Tetragonal ReW2MoO12 from first principles

ReW2MoO12 was modelled from W3MoO12 (P4mm; itself made from WO3 by substitution) by replacing 33.3% of the W by Re in an ordered pattern.

How was it computed?
We optimised the atoms and lattice with plane-wave PBEsol in GPAW, keeping the symmetry. For comparison we relaxed it with the machine-learned potential MACE-MPA-0 and PBE (VASP).

Computing times, on virtual CPUs of a shared server
Method | k-points | One run
PBEsol (GPAW) | 6×6×4 | 3.4 min on 8 CPUs
PBE (VASP) | 6×6×4 | not given
r2SCAN (VASP) | 6×6×4 | not given
MACE-MPA-0 | n/a | under 1 s on 1 CPU
One run is the wall time to compute the 16-atom cell from scratch, at fixed geometry with those k-points, plus any analysis of its bands, orbitals and charges, which differs between methods.

The density of states is a broadened average over interpolated bands, and can be 20% or more from the value at the Fermi level itself.

Where are the atoms?
data_ReW2MoO12
_symmetry_space_group_name_H-M 'P4mm'
_symmetry_Int_Tables_number 99
_cell_length_a 5.292
_cell_length_b 5.292
_cell_length_c 7.82
_cell_angle_alpha 90
_cell_angle_beta 90
_cell_angle_gamma 90
loop_
_atom_site_label
_atom_site_fract_x
_atom_site_fract_y
_atom_site_fract_z
O1 0.5 0.5 0.2431
O2 0 0 0.2498
O3 0.247 0.247 0.0013
O4 0.5 0.5 0.7473
O5 0 0 0.7605
O6 0.2498 0.2498 0.4988
Mo1 0.5 0.5 0.4655
Re1 0 0 0.0284
W1 0.5 0.5 0.9703
W2 0 0 0.5349

What is known of its stability?
At 0 K, MACE-MPA-0 finds it unstable, with imaginary vibration at the zone centre (down to 61i cm⁻¹).

What does the calculation predict?
Property | PBEsol | MACE-MPA-0 | PBE
Formation energy (eV/atom) | −2.004 | n/a | −1.938
Volume per atom (Å³) | 13.69 | 14.27 | 14.14
Density of states within 0.4 eV of E_F (states/eV per atom) | 0.13 | n/a | 0.14

It has no band gap in PBEsol, and the states at the Fermi level are mainly W d, Re d and Mo d.